Computed properties of MgAu4Sn (F-43m)

This crystal was modelled from MgCu4Sn (F-43m) by replacing Cu by Au.

GPAW relaxed the cell in PBE, with GPAW's PBE PAW data sets, plane waves to 550 eV, Gaussian smearing of 0.1 eV. That geometry also served for rSCAN (VASP). A copy was also relaxed with the machine-learned potential SevenNet-0.

Computing times, on virtual CPUs of a shared server
Method | k-points | One run
PBE (GPAW) | 9×9×9 | 1.9 min on 2 CPUs
rSCAN (VASP) | 9×9×9 | not given
SevenNet-0 | n/a | under 1 s on 1 CPU
One run is the wall time to compute the 6-atom cell from scratch, at fixed geometry with those k-points, plus any analysis of its bands, orbitals and charges, which differs between methods.

A machine-learned potential finds that this structure, once disturbed, distorts and gains at least 76 meV per atom. The density of states is a broadened average over interpolated bands, and can be 20% or more from the value at the Fermi level itself.

Property | Method and value
Formation energy (eV/atom) | PBE gives −0.158, SevenNet-0 gives −0.194
Volume per atom (Å³) | PBE gives 20.62, SevenNet-0 gives 20.56
Density of states at E_F (states/eV per atom) | PBE gives 0.36, rSCAN gives 0.29

It has no band gap in PBE.

At 0 K, SevenNet-0 finds it unstable, with imaginary vibration at the zone centre (down to 37i cm⁻¹).

The crystal is cubic (F-43m). Its primitive cell in extended XYZ format, in Å:
6
Lattice="-2.7967 3.9552 2.7967 0 0 5.5934 2.7967 3.9552 2.7967" pbc="T T T"
Mg 0 1.978 2.797
Au -1.395 2.969 5.593
Au 0 4.941 6.988
Au 0 4.941 4.199
Au 1.395 2.969 5.593
Sn 0 0 0